Relaxed structures: Rh3Pt

Films of Rh3Pt with (100) faces were cut to different thicknesses. Each has the bulk's composition, and bare surfaces. The in-plane lattice was held at the bulk's, and all atoms relaxed.

Rh3Pt (I4/mmm), relaxed in r2SCAN+D3(BJ)-ATM:
{"group": "I4/mmm", "cell": {"a": 3.825, "c": 7.663}, "sites": [["Pt", "2b", 0, 0, 0.5], ["Rh", "2a", 0, 0, 0], ["Rh", "4d", 0, 0.5, 0.25]]}

The (100) surface of Rh3Pt (I4/mmm), 3.8 Å film, relaxed in r2SCAN:
8
Lattice="7.678 0 0 0 3.8328 0 0 0 14.9063" pbc="T T F"
Pt 0 1.916 6.549
Rh 1.898 0 6.577
Rh 5.78 0 6.577
Rh 3.839 1.916 6.574
Rh 0 0 8.332
Rh 1.941 1.916 8.329
Rh 5.737 1.916 8.329
Pt 3.839 0 8.357

The (100) surface of Rh3Pt (I4/mmm), 3.8 Å film, relaxed in PBEsol:
8
Lattice="7.6338 0 0 0 3.8126 0 0 0 14.9063" pbc="T T F"
Rh 1.894 0 6.579
Rh 5.74 0 6.579
Pt 0 1.906 6.553
Rh 3.817 1.906 6.579
Rh 0 0 8.327
Rh 1.923 1.906 8.327
Rh 5.711 1.906 8.327
Pt 3.817 0 8.354

The (100) surface of Rh3Pt (I4/mmm), 3.8 Å film, relaxed in r2SCAN+D3(BJ)-ATM:
8
Lattice="7.6626 0 0 0 3.8252 0 0 0 14.9063" pbc="T T F"
Pt 0 1.913 6.547
Rh 1.896 0 6.575
Rh 5.767 0 6.575
Rh 3.831 1.913 6.573
Rh 0 0 8.333
Rh 1.936 1.913 8.331
Rh 5.727 1.913 8.331
Pt 3.831 0 8.36

The (100) surface of Rh3Pt (I4/mmm), 5.7 Å film, relaxed in r2SCAN:
12
Lattice="7.678 0 0 0 3.8328 0 0 0 16.8126" pbc="T T F"
Rh 1.921 0 6.572
Rh 5.757 0 6.572
Pt 0 1.916 6.556
Rh 3.839 1.916 6.58
Rh 0 0 8.406
Pt 3.839 0 8.406
Rh 1.926 1.916 8.406
Rh 5.752 1.916 8.406
Rh 1.921 0 10.24
Rh 5.757 0 10.24
Rh 3.839 1.916 10.232
Pt 0 1.916 10.257

The (100) surface of Rh3Pt (I4/mmm), 5.7 Å film, relaxed in PBEsol:
12
Lattice="7.6338 0 0 0 3.8126 0 0 0 16.8126" pbc="T T F"
Rh 1.911 0 6.579
Rh 5.723 0 6.579
Pt 0 1.906 6.563
Rh 3.817 1.906 6.586
Rh 0 0 8.406
Pt 3.817 0 8.406
Rh 1.914 1.906 8.406
Rh 5.72 1.906 8.406
Rh 1.911 0 10.234
Rh 5.723 0 10.234
Pt 0 1.906 10.249
Rh 3.817 1.906 10.227

The (100) surface of Rh3Pt (I4/mmm), 5.7 Å film, relaxed in r2SCAN+D3(BJ)-ATM:
12
Lattice="7.6626 0 0 0 3.8252 0 0 0 16.8126" pbc="T T F"
Rh 1.918 0 6.572
Rh 5.745 0 6.572
Pt 0 1.913 6.556
Rh 3.831 1.913 6.58
Rh 0 0 8.406
Pt 3.831 0 8.406
Rh 1.922 1.913 8.406
Rh 5.741 1.913 8.406
Rh 1.918 0 10.24
Rh 5.745 0 10.24
Rh 3.831 1.913 10.232
Pt 0 1.913 10.257

The (100) surface of Rh3Pt (I4/mmm), 7.6 Å film, relaxed in r2SCAN:
16
Lattice="7.678 0 0 0 3.8328 0 0 0 18.7188" pbc="T T F"
Pt 0 1.916 6.516
Rh 1.918 0 6.553
Rh 5.76 0 6.553
Rh 3.839 1.916 6.583
Rh 0 0 8.404
Pt 3.839 0 8.417
Rh 1.919 1.916 8.394
Rh 5.759 1.916 8.394
Rh 1.92 0 10.325
Rh 5.758 0 10.325
Pt 0 1.916 10.302
Rh 3.839 1.916 10.315
Rh 0 0 12.136
Pt 3.839 0 12.203
Rh 1.921 1.916 12.166
Rh 5.757 1.916 12.166

The (100) surface of Rh3Pt (I4/mmm), 7.6 Å film, relaxed in PBEsol:
16
Lattice="7.6338 0 0 0 3.8126 0 0 0 18.7188" pbc="T T F"
Pt 0 1.906 6.533
Rh 1.909 0 6.567
Rh 5.725 0 6.567
Rh 3.817 1.906 6.592
Rh 0 0 8.407
Pt 3.817 0 8.418
Rh 1.907 1.906 8.399
Rh 5.727 1.906 8.399
Rh 1.91 0 10.32
Rh 5.724 0 10.32
Pt 0 1.906 10.301
Rh 3.817 1.906 10.312
Rh 0 0 12.127
Pt 3.817 0 12.185
Rh 1.908 1.906 12.152
Rh 5.726 1.906 12.152

The (100) surface of Rh3Pt (I4/mmm), 7.6 Å film, relaxed in r2SCAN+D3(BJ)-ATM:
16
Lattice="7.6626 0 0 0 3.8252 0 0 0 18.7188" pbc="T T F"
Pt 0 1.913 6.519
Rh 1.915 0 6.555
Rh 5.747 0 6.555
Rh 3.831 1.913 6.585
Rh 0 0 8.406
Pt 3.831 0 8.419
Rh 1.915 1.913 8.397
Rh 5.748 1.913 8.397
Rh 1.916 0 10.322
Rh 5.746 0 10.322
Pt 0 1.913 10.3
Rh 3.831 1.913 10.313
Rh 0 0 12.133
Pt 3.831 0 12.2
Rh 1.916 1.913 12.164
Rh 5.746 1.913 12.164

The (100) surface of Rh3Pt (I4/mmm), 9.5 Å film, relaxed in r2SCAN:
20
Lattice="7.678 0 0 0 3.8328 0 0 0 20.6251" pbc="T T F"
Pt 0 1.916 6.515
Rh 1.913 0 6.557
Rh 5.765 0 6.557
Rh 3.839 1.916 6.566
Rh 0 0 8.395
Pt 3.839 0 8.394
Rh 1.927 1.916 8.375
Rh 5.751 1.916 8.375
Rh 1.919 0 10.313
Rh 5.759 0 10.313
Pt 0 1.916 10.313
Rh 3.839 1.916 10.313
Rh 0 0 12.231
Pt 3.839 0 12.231
Rh 1.927 1.916 12.251
Rh 5.751 1.916 12.251
Rh 1.913 0 14.068
Rh 5.765 0 14.068
Pt 0 1.916 14.11
Rh 3.839 1.916 14.059

The (100) surface of Rh3Pt (I4/mmm), 9.5 Å film, relaxed in PBEsol:
20
Lattice="7.6338 0 0 0 3.8126 0 0 0 20.6251" pbc="T T F"
Pt 0 1.906 6.536
Rh 1.906 0 6.574
Rh 5.728 0 6.574
Rh 3.817 1.906 6.583
Rh 0 0 8.402
Pt 3.817 0 8.404
Rh 1.913 1.906 8.388
Rh 5.721 1.906 8.388
Rh 1.909 0 10.313
Rh 5.725 0 10.313
Pt 0 1.906 10.313
Rh 3.817 1.906 10.313
Rh 0 0 12.223
Pt 3.817 0 12.221
Rh 1.913 1.906 12.238
Rh 5.721 1.906 12.238
Rh 3.817 1.906 14.042
Rh 1.906 0 14.051
Rh 5.728 0 14.051
Pt 0 1.906 14.089

The (100) surface of Rh3Pt (I4/mmm), 9.5 Å film, relaxed in r2SCAN+D3(BJ)-ATM:
20
Lattice="7.6626 0 0 0 3.8252 0 0 0 20.6251" pbc="T T F"
Pt 0 1.913 6.519
Rh 1.91 0 6.562
Rh 5.752 0 6.562
Rh 3.831 1.913 6.57
Rh 0 0 8.399
Pt 3.831 0 8.399
Rh 1.923 1.913 8.379
Rh 5.74 1.913 8.379
Rh 1.915 0 10.313
Rh 5.748 0 10.313
Pt 0 1.913 10.313
Rh 3.831 1.913 10.313
Rh 0 0 12.226
Pt 3.831 0 12.226
Rh 1.923 1.913 12.246
Rh 5.74 1.913 12.246
Rh 1.91 0 14.064
Rh 5.752 0 14.064
Pt 0 1.913 14.106
Rh 3.831 1.913 14.055
